Relaxed structures: HfNb3O8

In HfNb3O8 at 3 GPa, every Nb atom was replaced by V or Ta. Each began in the structure of HfNb3O8, and the atoms and the lattice relaxed at 3 GPa within its symmetry.

HfNb3O8 (Immm), at 3 GPa, relaxed in PBE (VASP):
{"group": "Immm", "cell": {"a": 6.091, "b": 6.835, "c": 6.937}, "sites": [["Hf", "2a", 0, 0, 0], ["Nb", "2b", 0, 0.5, 0.5], ["Nb", "4f", 0.2399, 0.5, 0], ["O", "4i", 0, 0, 0.3013], ["O", "4j", 0, 0.5, 0.2104], ["O", "8n", 0.2431, 0.2965, 0.5]]}

HfNb3O8 (Immm), at 3 GPa, relaxed in SCAN (VASP):
{"group": "Immm", "cell": {"a": 6.012, "b": 6.775, "c": 6.926}, "sites": [["Hf", "2a", 0, 0, 0], ["Nb", "2b", 0, 0.5, 0.5], ["Nb", "4f", 0.2308, 0.5, 0], ["O", "4i", 0, 0, 0.2999], ["O", "4j", 0, 0.5, 0.2193], ["O", "8n", 0.2435, 0.2947, 0.5]]}

HfV3O8 (Immm), at 3 GPa, spin-polarized, relaxed in PBE (VASP):
{"group": "Immm", "cell": {"a": 5.908, "b": 6.493, "c": 6.578}, "sites": [["Hf", "2a", 0, 0, 0], ["O", "4i", 0, 0, 0.3129], ["O", "4j", 0, 0.5, 0.199], ["O", "8n", 0.2336, 0.2956, 0.5], ["V", "2b", 0, 0.5, 0.5], ["V", "4f", 0.2444, 0.5, 0]]}

HfTa3O8 (Immm), at 3 GPa, relaxed in PBE (VASP):
{"group": "Immm", "cell": {"a": 6.003, "b": 6.887, "c": 7.002}, "sites": [["Hf", "2a", 0, 0, 0], ["O", "4i", 0, 0, 0.2988], ["O", "4j", 0, 0.5, 0.215], ["O", "8n", 0.2396, 0.2914, 0.5], ["Ta", "2b", 0, 0.5, 0.5], ["Ta", "4f", 0.2383, 0.5, 0]]}

HfTa3O8 (Immm), at 3 GPa, relaxed in SCAN (VASP):
{"group": "Immm", "cell": {"a": 5.958, "b": 6.787, "c": 6.949}, "sites": [["Hf", "2a", 0, 0, 0], ["O", "4i", 0, 0, 0.2992], ["O", "4j", 0, 0.5, 0.2201], ["O", "8n", 0.2405, 0.292, 0.5], ["Ta", "2b", 0, 0.5, 0.5], ["Ta", "4f", 0.2309, 0.5, 0]]}
